Relaxed structures: CdMnSeTe

In CdMnSeTe, the spins of the Mn atoms were started parallel, alternating in sign from one plane of Mn to the next, or absent. Indices refer to the conventional cell of the ordered crystal (R3m). The atoms, the lattice and the sizes of the moments relaxed in each state.

CdMnSeTe (R3m), spins alternating (0001) planes, relaxed in PBEsol (VASP):
{"group": "R3m", "cell": {"a": 4.36, "c": 21.083}, "sites": [["Cd", "3a", 0, 0, 0.9929], ["Mn", "3a", 0, 0, 0.5081], ["Se", "3a", 0, 0, 0.8681], ["Te", "3a", 0, 0, 0.3809]]}

CdMnSeTe (started in R3m), spins alternating (10-10) planes, relaxed in PBEsol (VASP):
{"group": "Cm", "cell": {"a": 7.429, "b": 4.357, "c": 7.468, "beta": 109.28}, "sites": [["Cd", "2a", 0.009, 0, 0.0229], ["Mn", "2a", 0.491, 0, 0.4748], ["Se", "2a", 0.1325, 0, 0.3969], ["Te", "2a", 0.1174, 0.5, 0.8554]]}

CdMnSeTe (started in R3m), spins alternating (10-11) planes, relaxed in PBEsol (VASP):
{"group": "Cm", "cell": {"a": 7.43, "b": 4.355, "c": 7.459, "beta": 109.42}, "sites": [["Cd", "2a", 0.0097, 0, 0.0232], ["Mn", "2a", 0.4906, 0, 0.4744], ["Se", "2a", 0.1322, 0, 0.3975], ["Te", "2a", 0.1175, 0.5, 0.855]]}

CdMnSeTe (R3m), no spin, relaxed in PBEsol (VASP) (doubtful):
{"group": "R3m", "cell": {"a": 3.969, "c": 21.08}, "sites": [["Cd", "3a", 0, 0, 0.0152], ["Mn", "3a", 0, 0, 0.4903], ["Se", "3a", 0, 0, 0.1379], ["Te", "3a", 0, 0, 0.6066]]}
